Relaxed structures: Ta5Si3

In Ta5Si3, one Ta atom in 20 (4-fold site) was replaced by Cd or Sb. All runs used one cell of 32 atoms, in which the atoms and the lattice relaxed.

Cd substituting for Ta (4-fold site) in Ta5Si3 (Fmmm), 1 in 20, relaxed in r2SCAN:
{"group": "C2/m", "cell": {"a": 9.236, "b": 11.885, "c": 9.237, "beta": 90.11}, "sites": [["Cd", "2a", 0, 0, 0], ["Si", "4g", 0, 0.2572, 0], ["Si", "4h", 0, 0.2517, 0.5], ["Si", "4i", 0.1204, 0, 0.7491], ["Si", "4i", 0.1221, 0.5, 0.2506], ["Si", "4i", 0.2494, 0.5, 0.8794], ["Si", "4i", 0.2494, 0, 0.3785], ["Ta", "2b", 0, 0.5, 0], ["Ta", "2c", 0, 0, 0.5], ["Ta", "2d", 0, 0.5, 0.5], ["Ta", "8j", 0.0843, 0.3513, 0.7491], ["Ta", "8j", 0.0851, 0.1528, 0.2544], ["Ta", "8j", 0.2476, 0.3483, 0.0856], ["Ta", "8j", 0.2499, 0.15, 0.5843]]}

Cd substituting for Ta (4-fold site) in Ta5Si3 (Fmmm), 1 in 20, relaxed in PBEsol:
{"group": "C2/m", "cell": {"a": 9.199, "b": 11.845, "c": 9.2, "beta": 90.1}, "sites": [["Cd", "2a", 0, 0, 0], ["Si", "4g", 0, 0.2574, 0], ["Si", "4h", 0, 0.2517, 0.5], ["Si", "4i", 0.1197, 0, 0.749], ["Si", "4i", 0.1215, 0.5, 0.2506], ["Si", "4i", 0.2494, 0.5, 0.8801], ["Si", "4i", 0.2494, 0, 0.3791], ["Ta", "2b", 0, 0.5, 0], ["Ta", "2c", 0, 0, 0.5], ["Ta", "2d", 0, 0.5, 0.5], ["Ta", "8j", 0.0846, 0.3508, 0.7492], ["Ta", "8j", 0.0855, 0.1533, 0.2542], ["Ta", "8j", 0.2478, 0.3477, 0.0862], ["Ta", "8j", 0.2497, 0.1504, 0.5846]]}

Sb substituting for Ta (4-fold site) in Ta5Si3 (Fmmm), 1 in 20, relaxed in r2SCAN:
{"group": "C2/m", "cell": {"a": 9.26, "b": 11.843, "c": 9.264, "beta": 90.1}, "sites": [["Sb", "2a", 0, 0, 0], ["Si", "4g", 0, 0.263, 0], ["Si", "4h", 0, 0.2492, 0.5], ["Si", "4i", 0.1208, 0.5, 0.7492], ["Si", "4i", 0.1227, 0, 0.2554], ["Si", "4i", 0.2452, 0.5, 0.1245], ["Si", "4i", 0.2498, 0.5, 0.3807], ["Ta", "2b", 0, 0.5, 0], ["Ta", "2c", 0, 0, 0.5], ["Ta", "2d", 0, 0.5, 0.5], ["Ta", "8j", 0.0837, 0.3508, 0.2524], ["Ta", "8j", 0.085, 0.15, 0.7492], ["Ta", "8j", 0.2488, 0.1488, 0.0845], ["Ta", "8j", 0.2495, 0.3497, 0.5847]]}

Sb substituting for Ta (4-fold site) in Ta5Si3 (Fmmm), 1 in 20, relaxed in PBEsol:
{"group": "C2/m", "cell": {"a": 9.229, "b": 11.799, "c": 9.234, "beta": 90.09}, "sites": [["Sb", "2a", 0, 0, 0], ["Si", "4g", 0, 0.263, 0], ["Si", "4h", 0, 0.2492, 0.5], ["Si", "4i", 0.1201, 0.5, 0.7493], ["Si", "4i", 0.1223, 0, 0.2558], ["Si", "4i", 0.2447, 0.5, 0.124], ["Si", "4i", 0.2498, 0.5, 0.3814], ["Ta", "2b", 0, 0.5, 0], ["Ta", "2c", 0, 0, 0.5], ["Ta", "2d", 0, 0.5, 0.5], ["Ta", "8j", 0.0842, 0.3501, 0.2526], ["Ta", "8j", 0.0856, 0.1508, 0.7488], ["Ta", "8j", 0.249, 0.1497, 0.0852], ["Ta", "8j", 0.2494, 0.3492, 0.5851]]}
